Relaxed structures from a DFT study of Na on Zr's site in ZrO2 (Pca21)

They can include metastable forms and reference structures, such as a clean host or a free molecule. Learned potentials proposed many of the starting structures, and made any amorphous part.

A periodic cell (NaO64Zr31, charge -3), relaxed in r2SCAN:
96
Lattice="10.5722 0 0 5.2861 -10.1442 0 5.2861 0 -10.1948" pbc="T T T"
Zr 16.025 -3.901 -10.186
Zr 13.388 -1.163 -10.193
Na 10.72 -8.933 -10.149
O 14.617 -9.956 -8.935
O 19.809 -10.02 -8.87
O 11.989 -5.266 -8.919
O 17.27 -5.272 -8.906
O 9.344 -4.875 -8.924
O 14.642 -4.892 -8.911
O 11.939 -0.215 -8.942
O 6.744 -0.279 -8.838
O 16.565 -7.976 -8.362
O 13.938 -7.28 -8.391
O 5.982 -2.901 -8.351
O 11.284 -2.894 -8.356
O 8.654 -2.219 -8.361
O 13.937 -2.249 -8.374
O 8.629 -7.247 -8.349
O 11.323 -7.931 -8.106
Zr 13.005 -8.974 -7.658
Zr 18.357 -8.992 -7.699
Zr 15.696 -6.266 -7.667
Zr 7.754 -3.895 -7.658
Zr 13.055 -3.907 -7.652
Zr 10.387 -1.185 -7.681
Zr 5.121 -1.139 -7.69
Zr 10.4 -6.266 -7.637
O 14.444 -9.971 -6.387
O 9.161 -9.937 -6.35
O 6.493 -5.265 -6.362
O 11.79 -5.266 -6.352
O 9.133 -4.875 -6.354
O 14.436 -4.888 -6.37
O 11.812 -0.206 -6.41
O 6.497 -0.201 -6.329
O 7.242 -7.958 -5.841
O 15.159 -7.261 -5.841
O 9.883 -7.232 -5.767
O 7.227 -2.882 -5.818
O 12.518 -2.892 -5.803
O 4.582 -2.19 -5.82
O 9.879 -2.19 -5.829
O 12.562 -7.999 -5.712
Zr 16.04 -8.971 -5.145
Zr 10.747 -8.949 -5.09
Zr 8.09 -6.267 -5.087
Zr 13.392 -6.261 -5.09
Zr 5.45 -3.885 -5.098
Zr 10.734 -3.882 -5.089
Zr 8.103 -1.181 -5.1
Zr 13.393 -1.179 -5.107
O 14.66 -9.943 -3.851
O 11.989 -0.172 -3.879
O 9.368 -9.969 -3.821
O 12.005 -5.257 -3.814
O 6.75 -5.222 -3.824
O 9.374 -4.883 -3.812
O 14.653 -4.89 -3.819
O 6.73 -0.193 -3.802
O 6 -7.93 -3.35
O 8.658 -7.269 -3.291
O 13.912 -7.257 -3.282
O 5.987 -2.865 -3.275
O 11.272 -2.875 -3.261
O 3.346 -2.184 -3.27
O 8.646 -2.206 -3.311
O 11.268 -7.967 -3.24
Zr 7.722 -8.961 -2.529
Zr 13.074 -8.967 -2.539
Zr 5.117 -6.289 -2.502
Zr 10.409 -6.262 -2.55
Zr 7.774 -3.872 -2.548
Zr 13.045 -3.875 -2.543
Zr 5.125 -1.166 -2.542
Zr 10.425 -1.136 -2.516
O 14.333 -10.089 -1.364
O 1.344 -0.318 -1.36
O 9.172 -9.91 -1.274
O 11.8 -5.267 -1.275
O 6.49 -5.207 -1.276
O 9.136 -4.888 -1.275
O 3.86 -4.782 -1.275
O 6.473 -0.175 -1.271
O 7.286 -7.864 -0.855
O 4.504 -7.143 -0.796
O 12.511 -7.978 -0.703
O 9.908 -7.222 -0.706
O 1.942 -2.916 -0.681
O 7.206 -2.864 -0.732
O 4.575 -2.151 -0.712
O 9.869 -2.222 -0.721
Zr 10.718 -8.956 -0.016
Zr 8.067 -6.277 -0.017
Zr 13.426 -6.267 -0.024
Zr 5.43 -3.867 -0.008
Zr 2.759 -1.138 -0.021

A periodic cell (NaO64Zr31, charge -1), relaxed in r2SCAN:
96
Lattice="10.5722 0 0 5.2861 -10.1442 0 5.2861 0 -10.1948" pbc="T T T"
Zr 13.385 -6.15 -10.178
Zr 10.714 -3.879 -10.193
Zr 15.999 -3.84 -10.17
Na 10.694 -9.164 -10.055
Zr 18.537 -6.199 -10.096
O 14.63 -9.959 -8.952
O 11.972 -5.268 -8.905
O 17.245 -5.245 -8.876
O 9.317 -4.867 -8.919
O 14.625 -4.898 -8.907
O 11.924 -0.195 -8.95
O 19.783 -10.048 -8.845
O 6.757 -0.285 -8.832
O 16.586 -7.921 -8.424
O 8.667 -7.269 -8.423
O 13.913 -7.282 -8.423
O 11.276 -2.894 -8.383
O 13.935 -2.27 -8.387
O 8.655 -2.207 -8.367
O 5.98 -2.897 -8.331
O 11.295 -7.966 -8.019
Zr 18.355 -9 -7.706
Zr 10.388 -1.19 -7.681
Zr 5.115 -1.143 -7.674
Zr 13.006 -8.973 -7.642
Zr 10.398 -6.266 -7.614
Zr 15.664 -6.274 -7.631
Zr 7.767 -3.859 -7.621
Zr 13.035 -3.888 -7.624
O 14.449 -9.973 -6.4
O 6.478 -5.26 -6.36
O 14.413 -4.897 -6.357
O 11.816 -0.208 -6.422
O 9.159 -9.934 -6.342
O 11.778 -5.273 -6.318
O 9.123 -4.892 -6.346
O 6.503 -0.207 -6.326
O 7.228 -7.949 -5.902
O 15.141 -7.262 -5.84
O 7.225 -2.879 -5.804
O 12.497 -2.889 -5.812
O 4.565 -2.187 -5.834
O 9.87 -2.201 -5.834
O 12.578 -8.009 -5.66
O 9.863 -7.231 -5.744
Zr 16.034 -8.978 -5.173
Zr 10.749 -8.951 -5.1
Zr 8.078 -6.287 -5.092
Zr 5.44 -3.867 -5.121
Zr 10.725 -3.879 -5.06
Zr 8.101 -1.164 -5.103
Zr 13.389 -1.192 -5.121
Zr 13.379 -6.259 -5.047
O 14.656 -9.93 -3.864
O 11.978 -0.184 -3.898
O 9.338 -9.96 -3.817
O 12.007 -5.264 -3.769
O 6.728 -5.22 -3.833
O 9.351 -4.886 -3.8
O 14.646 -4.841 -3.813
O 6.708 -0.196 -3.806
O 6.061 -7.929 -3.435
O 8.623 -7.271 -3.258
O 5.992 -2.854 -3.295
O 3.334 -2.193 -3.273
O 8.663 -2.182 -3.31
O 11.268 -7.95 -3.23
O 14.001 -7.249 -3.211
O 11.292 -2.89 -3.23
Zr 7.716 -9.03 -2.611
Zr 13.07 -8.959 -2.574
Zr 10.376 -6.261 -2.55
Zr 5.244 -6.227 -2.644
Zr 7.774 -3.832 -2.556
Zr 5.115 -1.175 -2.554
Zr 13.057 -3.896 -2.508
Zr 10.411 -1.132 -2.525
O 14.314 -10.072 -1.372
O 1.348 -0.293 -1.372
O 9.126 -9.896 -1.266
O 3.867 -5.113 -1.251
O 6.527 -5.128 -1.306
O 9.14 -4.833 -1.253
O 6.441 -0.143 -1.275
O 11.728 -5.27 -1.225
O 6.913 -7.711 -0.877
O 5.45 -7.346 -0.866
O 4.536 -2.225 -0.77
O 12.594 -7.932 -0.715
O 9.743 -7.275 -0.736
O 1.974 -2.961 -0.658
O 7.199 -2.829 -0.739
O 9.887 -2.172 -0.712
Zr 10.707 -8.956 -0.018
Zr 2.757 -1.145 -0.015
Zr 8.079 -1.149 0.001

A periodic cell (NaO64Zr31, charge +1), relaxed in r2SCAN:
96
Lattice="10.5722 0 0 5.2861 -10.1442 0 5.2861 0 -10.1948" pbc="T T T"
Zr 15.981 -3.881 -10.167
Zr 8.061 -1.161 -10.182
Zr 13.405 -1.156 -10.188
Zr 18.537 -6.202 -10.1
O 10.812 -7.21 -9.435
O 14.686 -9.981 -8.908
O 19.837 -9.973 -8.855
O 11.983 -5.235 -8.871
O 17.225 -5.245 -8.857
O 14.63 -4.925 -8.877
O 9.284 -4.807 -8.903
O 11.972 -0.211 -8.931
O 6.755 -0.101 -8.832
O 16.563 -7.943 -8.381
O 13.791 -7.324 -8.398
O 11.285 -2.914 -8.37
O 5.991 -2.836 -8.369
O 13.946 -2.24 -8.39
O 8.585 -7.194 -8.258
O 8.633 -2.154 -8.3
Zr 18.356 -9.001 -7.669
Zr 10.449 -1.222 -7.653
Zr 5.115 -1.108 -7.681
Zr 13.178 -9.085 -7.589
Zr 15.656 -6.277 -7.609
Zr 10.311 -6.081 -7.571
Zr 13.077 -3.874 -7.611
Zr 7.713 -3.824 -7.636
O 14.477 -10.009 -6.354
O 9.118 -4.86 -6.355
O 11.825 -0.196 -6.397
O 9.17 -9.934 -6.329
O 6.45 -5.266 -6.343
O 11.753 -5.229 -6.308
O 14.387 -4.929 -6.325
O 6.519 -0.181 -6.328
O 12.418 -7.901 -5.982
O 9.857 -7.271 -5.889
O 4.574 -2.204 -5.861
O 7.201 -7.954 -5.825
O 15.076 -7.329 -5.842
O 7.216 -2.9 -5.793
O 12.511 -2.872 -5.809
O 9.889 -2.202 -5.802
Zr 10.729 -8.961 -5.083
Zr 16.056 -8.988 -5.106
Zr 8.09 -6.293 -5.099
Zr 13.344 -6.285 -5.069
Zr 5.428 -3.872 -5.095
Zr 8.101 -1.225 -5.069
Zr 13.404 -1.19 -5.097
Zr 10.747 -3.854 -5.019
O 11.988 -0.198 -3.874
O 9.382 -9.997 -3.798
O 14.645 -9.96 -3.845
O 6.731 -5.283 -3.796
O 12.037 -5.262 -3.763
O 9.367 -4.914 -3.806
O 14.674 -4.906 -3.805
O 6.722 -0.206 -3.81
O 8.716 -7.337 -3.355
O 6.007 -7.962 -3.295
O 11.35 -7.922 -3.325
O 6.01 -2.899 -3.27
O 3.375 -2.231 -3.287
O 8.674 -2.239 -3.302
O 13.997 -7.288 -3.223
O 11.309 -2.905 -3.211
Zr 7.78 -9.034 -2.551
Zr 13.09 -9.015 -2.554
Zr 5.204 -6.229 -2.616
Zr 10.42 -6.263 -2.542
Zr 7.786 -3.886 -2.529
Zr 13.072 -3.889 -2.481
Zr 5.139 -1.202 -2.533
Zr 10.434 -1.158 -2.524
O 14.372 -10.074 -1.358
O 1.404 -0.398 -1.376
O 3.865 -5.03 -1.261
O 9.123 -4.908 -1.255
O 6.5 -0.172 -1.272
O 9.199 -9.952 -1.243
O 6.476 -5.261 -1.249
O 11.758 -5.267 -1.227
O 7.363 -7.879 -0.933
O 12.614 -7.95 -0.705
O 9.928 -7.259 -0.711
O 7.203 -2.871 -0.73
O 4.54 -2.231 -0.743
O 9.879 -2.209 -0.723
O 1.985 -2.976 -0.619
O 4.69 -7.147 -0.338
Na 5.48 -9.219 -0.125
Zr 10.745 -8.989 -0.004
Zr 8.062 -6.291 -0.002
Zr 5.448 -3.875 0.001

A periodic cell (NaO64Zr31, charge +1, atomic moments summing to 1.7 μB), relaxed in r2SCAN:
96
Lattice="10.5722 0 0 5.2861 -10.1442 0 5.2861 0 -10.1948" pbc="T T T"
Zr 10.728 -3.869 -10.189
Zr 15.994 -3.876 -10.171
Zr 8.06 -1.155 -10.19
Zr 13.403 -1.163 -10.191
Zr 13.338 -6.176 -10.127
Zr 18.529 -6.228 -10.092
O 10.951 -7.141 -9.593
O 14.678 -9.978 -8.915
O 19.832 -9.975 -8.853
O 17.232 -5.244 -8.858
O 14.631 -4.922 -8.879
O 9.286 -4.811 -8.902
O 11.967 -0.197 -8.933
O 11.979 -5.192 -8.832
O 6.75 -0.092 -8.834
O 16.554 -7.929 -8.402
O 13.762 -7.289 -8.358
O 11.273 -2.881 -8.376
O 5.988 -2.836 -8.372
O 13.939 -2.231 -8.386
O 8.638 -7.217 -8.297
O 8.624 -2.148 -8.305
Zr 18.356 -8.984 -7.673
Zr 5.113 -1.106 -7.682
Zr 13.178 -9.079 -7.589
Zr 15.658 -6.286 -7.599
Zr 10.304 -6.08 -7.572
Zr 13.065 -3.85 -7.588
Zr 7.712 -3.819 -7.637
Zr 10.44 -1.211 -7.641
O 9.12 -4.863 -6.36
O 11.82 -0.185 -6.396
O 14.476 -9.99 -6.346
O 9.167 -9.929 -6.335
O 6.451 -5.265 -6.348
O 11.742 -5.229 -6.291
O 14.382 -4.926 -6.328
O 6.519 -0.181 -6.332
O 12.419 -7.905 -5.971
O 9.853 -7.271 -5.899
O 4.57 -2.207 -5.865
O 7.193 -7.951 -5.818
O 15.092 -7.312 -5.81
O 7.216 -2.901 -5.789
O 12.494 -2.869 -5.806
O 9.882 -2.195 -5.798
Zr 10.735 -8.953 -5.09
Zr 16.051 -8.985 -5.089
Zr 8.087 -6.292 -5.096
Zr 13.333 -6.281 -5.066
Zr 5.424 -3.876 -5.103
Zr 8.102 -1.222 -5.065
Zr 13.406 -1.199 -5.115
Zr 10.738 -3.85 -5.014
O 11.996 -0.206 -3.885
O 9.381 -10.013 -3.817
O 14.649 -9.963 -3.838
O 6.716 -5.292 -3.804
O 12.019 -5.267 -3.753
O 9.356 -4.917 -3.807
O 14.654 -4.898 -3.812
O 6.72 -0.203 -3.808
O 8.708 -7.341 -3.372
O 11.334 -7.928 -3.321
O 6.002 -2.916 -3.269
O 3.367 -2.234 -3.291
O 8.665 -2.238 -3.295
O 6.034 -7.984 -3.208
O 13.988 -7.286 -3.224
O 11.301 -2.907 -3.201
Zr 7.828 -9.069 -2.612
Zr 13.083 -9.005 -2.553
Zr 10.396 -6.268 -2.562
Zr 5.183 -6.226 -2.633
Zr 7.775 -3.889 -2.534
Zr 13.069 -3.892 -2.483
Zr 5.143 -1.216 -2.541
Zr 10.434 -1.154 -2.52
O 14.369 -10.065 -1.353
O 1.415 -0.369 -1.383
O 9.223 -9.981 -1.271
O 3.853 -5.06 -1.252
O 6.506 -0.2 -1.268
O 6.484 -5.289 -1.24
O 11.729 -5.299 -1.214
O 9.126 -4.888 -1.248
O 7.6 -7.945 -0.84
O 12.564 -7.958 -0.707
O 9.797 -7.298 -0.718
O 7.206 -2.889 -0.727
O 4.535 -2.242 -0.747
O 9.887 -2.193 -0.713
O 1.984 -2.979 -0.625
O 4.747 -7.172 -0.396
Na 5.458 -9.254 -0.114
Zr 10.753 -9.02 -0.005

A periodic cell (NaO64Zr31, charge -2, atomic moments summing to 0.8 μB), relaxed in r2SCAN:
96
Lattice="10.5722 0 0 5.2861 -10.1442 0 5.2861 0 -10.1948" pbc="T T T"
Zr 18.643 -6.198 -10.184
Zr 16.007 -3.882 -10.176
Na 10.755 -9.019 -10.141
O 11.939 -0.215 -8.951
O 14.621 -9.956 -8.946
O 19.804 -10.021 -8.879
O 11.986 -5.277 -8.913
O 17.268 -5.265 -8.898
O 9.344 -4.882 -8.938
O 14.643 -4.904 -8.909
O 6.744 -0.281 -8.847
O 16.568 -7.972 -8.372
O 13.927 -7.277 -8.372
O 8.627 -7.231 -8.357
O 11.279 -2.903 -8.357
O 8.658 -2.213 -8.357
O 13.936 -2.249 -8.384
O 5.979 -2.901 -8.341
O 11.295 -7.96 -8.074
Zr 13.002 -8.975 -7.661
Zr 18.367 -8.985 -7.709
Zr 13.054 -3.901 -7.651
Zr 10.395 -1.185 -7.681
Zr 5.12 -1.129 -7.698
Zr 10.404 -6.274 -7.627
Zr 15.692 -6.275 -7.649
Zr 7.761 -3.878 -7.647
O 14.456 -9.961 -6.397
O 9.169 -9.926 -6.357
O 6.495 -5.258 -6.361
O 9.141 -4.871 -6.359
O 14.434 -4.883 -6.371
O 11.822 -0.204 -6.416
O 11.798 -5.272 -6.341
O 6.506 -0.202 -6.337
O 7.241 -7.954 -5.85
O 15.163 -7.243 -5.813
O 7.232 -2.881 -5.813
O 12.518 -2.891 -5.806
O 4.578 -2.176 -5.824
O 9.882 -2.182 -5.824
O 12.575 -8.009 -5.678
O 9.886 -7.219 -5.746
Zr 16.045 -8.971 -5.155
Zr 10.746 -8.95 -5.098
Zr 8.091 -6.268 -5.093
Zr 13.378 -6.252 -5.09
Zr 5.448 -3.865 -5.12
Zr 10.734 -3.878 -5.085
Zr 8.105 -1.17 -5.112
Zr 13.389 -1.17 -5.115
O 14.649 -9.931 -3.86
O 11.982 -0.161 -3.882
O 9.357 -9.962 -3.823
O 12.002 -5.258 -3.799
O 6.728 -5.231 -3.82
O 9.362 -4.876 -3.813
O 14.645 -4.871 -3.837
O 6.716 -0.203 -3.811
O 6.005 -7.921 -3.347
O 8.648 -7.26 -3.281
O 5.979 -2.875 -3.272
O 11.273 -2.876 -3.253
O 3.34 -2.18 -3.269
O 8.641 -2.201 -3.309
O 11.272 -7.969 -3.229
O 13.931 -7.234 -3.228
Zr 13.076 -8.979 -2.57
Zr 10.399 -6.262 -2.557
Zr 5.143 -6.237 -2.608
Zr 7.771 -3.859 -2.55
Zr 5.12 -1.166 -2.552
Zr 7.727 -8.963 -2.532
Zr 13.039 -3.865 -2.534
Zr 10.425 -1.129 -2.525
O 14.346 -10.072 -1.369
O 1.355 -0.33 -1.369
O 9.177 -9.911 -1.277
O 6.453 -5.255 -1.262
O 11.775 -5.261 -1.259
O 3.859 -4.856 -1.281
O 9.121 -4.89 -1.27
O 6.484 -0.16 -1.28
O 7.273 -7.877 -0.822
O 4.517 -7.259 -0.81
O 12.585 -7.942 -0.711
O 9.912 -7.243 -0.704
O 1.956 -2.937 -0.662
O 7.212 -2.88 -0.73
O 4.575 -2.164 -0.724
O 9.875 -2.208 -0.724
Zr 10.721 -8.979 -0.011
Zr 8.075 -6.267 -0.003
Zr 5.432 -3.864 -0.007
Zr 8.11 -1.156 -0.008
Zr 2.76 -1.142 -0.024

A periodic cell (NaO64Zr31, atomic moments summing to 0.9 μB), relaxed in r2SCAN:
96
Lattice="10.5722 0 0 5.2861 -10.1442 0 5.2861 0 -10.1948" pbc="T T T"
Zr 10.706 -3.874 -10.183
Zr 16.014 -3.819 -10.176
Zr 18.517 -6.202 -10.102
Zr 13.458 -6.104 -10.126
Na 10.645 -9.186 -10.043
O 14.613 -9.945 -8.96
O 11.912 -0.2 -8.954
O 11.974 -5.27 -8.902
O 17.243 -5.239 -8.876
O 9.315 -4.875 -8.929
O 14.635 -4.894 -8.908
O 6.736 -0.288 -8.851
O 19.75 -10.063 -8.839
O 8.684 -7.282 -8.453
O 16.588 -7.919 -8.426
O 13.922 -7.269 -8.396
O 11.262 -2.896 -8.382
O 13.924 -2.274 -8.399
O 8.653 -2.197 -8.377
O 5.975 -2.9 -8.328
O 11.289 -7.975 -8.07
Zr 12.992 -8.974 -7.66
Zr 18.349 -9 -7.703
Zr 10.382 -1.178 -7.683
Zr 5.109 -1.141 -7.683
Zr 10.402 -6.278 -7.618
Zr 15.686 -6.277 -7.608
Zr 13.026 -3.874 -7.616
Zr 7.777 -3.85 -7.628
O 14.454 -9.953 -6.403
O 6.493 -5.251 -6.363
O 9.129 -4.883 -6.353
O 14.417 -4.889 -6.371
O 11.813 -0.202 -6.423
O 9.163 -9.924 -6.346
O 11.777 -5.275 -6.321
O 6.507 -0.202 -6.341
O 7.222 -7.943 -5.883
O 15.154 -7.237 -5.805
O 7.227 -2.872 -5.805
O 12.491 -2.891 -5.811
O 4.56 -2.177 -5.843
O 9.867 -2.191 -5.831
O 12.572 -8.008 -5.671
O 9.864 -7.228 -5.749
Zr 16.023 -8.974 -5.162
Zr 10.748 -8.95 -5.112
Zr 8.086 -6.277 -5.101
Zr 13.353 -6.251 -5.075
Zr 10.716 -3.875 -5.065
Zr 5.444 -3.849 -5.147
Zr 8.1 -1.152 -5.115
Zr 13.384 -1.191 -5.137
O 14.644 -9.932 -3.86
O 11.974 -0.188 -3.906
O 9.336 -9.961 -3.83
O 12 -5.262 -3.774
O 6.708 -5.219 -3.845
O 9.343 -4.883 -3.801
O 14.626 -4.82 -3.841
O 6.699 -0.2 -3.816
O 6.039 -7.94 -3.367
O 5.988 -2.867 -3.292
O 3.327 -2.185 -3.277
O 8.658 -2.181 -3.301
O 11.259 -7.952 -3.23
O 8.604 -7.257 -3.245
O 13.99 -7.243 -3.21
O 11.286 -2.886 -3.223
Zr 7.759 -9.048 -2.665
Zr 5.192 -6.191 -2.739
Zr 13.059 -8.963 -2.58
Zr 10.379 -6.257 -2.552
Zr 7.774 -3.824 -2.569
Zr 5.117 -1.183 -2.562
Zr 13.041 -3.884 -2.518
Zr 10.414 -1.116 -2.519
O 14.343 -10.022 -1.352
O 1.356 -0.247 -1.373
O 9.139 -9.886 -1.279
O 3.886 -5.16 -1.265
O 6.507 -5.215 -1.288
O 9.148 -4.814 -1.251
O 6.457 -0.161 -1.28
O 11.731 -5.259 -1.23
O 6.936 -7.815 -0.768
O 5.671 -7.294 -0.795
O 4.538 -2.228 -0.779
O 12.59 -7.938 -0.724
O 9.751 -7.264 -0.728
O 1.978 -2.951 -0.662
O 7.204 -2.873 -0.744
O 9.892 -2.145 -0.708
Zr 10.716 -8.962 -0.023
Zr 2.759 -1.132 -0.02
Zr 8.079 -1.147 -0.011

A periodic cell (NaO128Zr63, charge -3), relaxed in r2SCAN:
192
Lattice="0 10.1442 10.1948 0 10.1442 -10.1948 -10.5722 10.1442 0" pbc="T T T"
O -1.345 10.274 -8.873
O -3.884 15.043 -8.915
O -6.511 15.402 -8.927
O -9.111 20.016 -8.843
O -7.2 18.073 -8.356
O -1.956 13.052 -8.34
Zr -0.171 9.014 -7.7
Zr -2.79 11.302 -7.692
Zr -5.446 14.035 -7.667
Zr -8.103 16.41 -7.652
O -1.414 10.354 -6.35
O -4.075 15.029 -6.371
O -6.717 15.4 -6.374
O -9.364 20.086 -6.333
O -0.714 7.958 -5.817
O -3.34 12.329 -5.807
O -5.985 13.023 -5.842
O -8.631 17.4 -5.809
O -3.36 17.411 -5.832
O -5.998 18.102 -5.814
O -0.701 13.068 -5.741
O -8.584 22.434 -5.692
Zr -2.467 8.963 -5.112
Zr -5.118 11.332 -5.111
Zr -7.767 14.029 -5.098
Zr -2.49 14.032 -5.096
Zr -10.419 16.404 -5.099
Zr -5.127 16.404 -5.109
Zr -7.778 19.113 -5.105
Zr -10.401 21.486 -5.105
O -1.224 5.254 -3.825
O -3.854 9.96 -3.829
O -6.494 10.317 -3.836
O -1.214 10.342 -3.817
O -3.86 15.042 -3.82
O -9.119 15.057 -3.832
O -6.495 15.416 -3.824
O -1.216 15.405 -3.812
O -9.151 20.101 -3.805
O -3.862 20.1 -3.823
O -6.51 20.486 -3.821
O -9.149 25.18 -3.805
O -1.94 7.969 -3.269
O -4.571 12.335 -3.278
O -7.186 13.017 -3.319
O -9.876 17.419 -3.275
O -4.587 17.415 -3.278
O -7.234 18.111 -3.269
O -1.93 18.073 -3.32
O -1.95 13.042 -3.246
O -9.885 22.472 -3.232
O -7.234 23.193 -3.242
Zr -2.813 6.263 -2.568
Zr -5.453 8.972 -2.554
Zr -0.164 8.97 -2.554
Zr -2.805 11.329 -2.562
Zr -5.455 14.032 -2.561
Zr -8.098 16.401 -2.558
Zr -2.804 16.416 -2.551
Zr -5.459 19.11 -2.557
Zr -8.101 21.483 -2.559
Zr -0.186 3.849 -2.506
Zr -8.132 11.331 -2.525
Zr -0.169 14.042 -2.55
O -1.537 20.349 -1.363
O -1.443 5.371 -1.274
O -4.058 9.961 -1.281
O -1.429 10.346 -1.276
O -6.663 10.375 -1.277
O -4.072 15.03 -1.276
O -9.372 15.082 -1.284
O -6.72 15.407 -1.281
O -1.435 15.402 -1.272
O -9.365 20.113 -1.275
O -4.131 20.114 -1.274
O -6.74 20.477 -1.276
O -9.364 25.164 -1.264
O -8.576 12.428 -0.857
O -0.8 3.002 -0.804
O -3.371 7.286 -0.738
O -6.007 7.96 -0.743
O -0.703 7.993 -0.708
O -3.341 12.328 -0.725
O -0.71 13.035 -0.717
O -5.945 13.061 -0.714
O -8.652 17.427 -0.732
O -3.368 17.407 -0.735
O -6.01 18.097 -0.725
O -0.705 18.075 -0.721
O -8.639 22.478 -0.714
O -3.383 22.47 -0.725
O -6.006 23.18 -0.729
O -8.615 27.499 -0.672
Zr -2.444 3.876 -0.023
Zr -5.132 6.267 -0.007
Zr -7.806 9.006 -0.019
Zr -2.488 8.967 -0.013
Zr -5.131 11.334 -0.015
Na -10.424 11.355 0.037
Zr -7.791 14.012 -0.021
Zr -2.489 14.035 -0.013
Zr -10.432 16.404 -0.013
Zr -5.129 16.399 -0.012
Zr -7.781 19.106 -0.011
Zr -2.48 19.13 0.002
Zr -10.419 21.477 -0.013
Zr -5.145 21.477 -0.009
Zr -7.772 24.188 -0.012
Zr -10.412 26.552 0.014
O -1.235 5.279 1.272
O -3.866 9.962 1.27
O -6.503 10.326 1.262
O -1.226 10.339 1.268
O -9.164 15.025 1.274
O -3.87 15.023 1.27
O -6.506 15.424 1.285
O -1.223 15.379 1.274
O -9.163 20.1 1.262
O -3.925 20.079 1.263
O -6.532 20.479 1.272
O -9.147 25.155 1.286
O -4.575 7.275 1.814
O -1.944 7.957 1.815
O -4.583 12.335 1.829
O -7.216 13.018 1.805
O -1.945 13.02 1.814
O -9.868 17.408 1.825
O -4.591 17.399 1.828
O -1.924 18.039 1.811
O -7.236 18.101 1.823
O -9.873 22.474 1.814
O -4.585 22.472 1.82
O -7.22 23.168 1.807
O -9.881 27.527 1.849
O -9.84 12.342 2.116
Zr -2.813 6.247 2.532
Zr -5.466 8.964 2.536
Zr -0.173 8.96 2.527
Zr -8.141 11.316 2.537
Zr -2.817 11.328 2.54
Zr -5.469 14.031 2.534
Zr -0.165 14.032 2.541
Zr -8.104 16.39 2.54
Zr -2.81 16.394 2.541
Zr -5.461 19.106 2.531
Zr -8.098 21.473 2.526
Zr -0.175 3.875 2.563
O -1.441 5.276 3.84
O -4.077 9.958 3.821
O -6.714 10.327 3.824
O -1.434 10.324 3.806
O -9.354 15.033 3.843
O -4.085 15.026 3.822
O -6.722 15.406 3.825
O -1.434 15.403 3.82
O -9.357 20.103 3.793
O -4.063 20.095 3.814
O -6.714 20.481 3.816
O -9.374 25.173 3.829
O -0.726 13.02 4.34
O -8.638 22.492 4.329
O -0.706 7.954 4.351
O -3.36 12.332 4.363
O -5.993 13.037 4.377
O -8.641 17.412 4.374
O -3.353 17.404 4.376
O -5.997 18.099 4.364
Zr -2.478 8.958 5.092
Zr -5.132 11.329 5.084
Zr -7.771 14.036 5.109
Zr -2.483 14.031 5.087
Zr -10.414 16.413 5.11
Zr -5.132 16.402 5.085
Zr -7.773 19.117 5.09
Zr -10.411 21.47 5.069
O -1.214 10.34 6.343
O -9.162 20.124 6.319
O -3.868 15.032 6.366
O -6.503 15.41 6.374
O -9.857 22.506 6.844
O -4.605 12.338 6.91
O -1.959 13.013 6.877
O -9.868 17.414 6.937
O -4.589 17.415 6.908
O -7.227 18.101 6.913
Zr -5.446 14.038 7.641
Zr -0.151 9.012 7.684
Zr -2.802 11.318 7.653
Zr -8.105 16.421 7.66
O -9.217 19.967 8.835
O -4.072 15.042 8.913
O -6.712 15.407 8.919
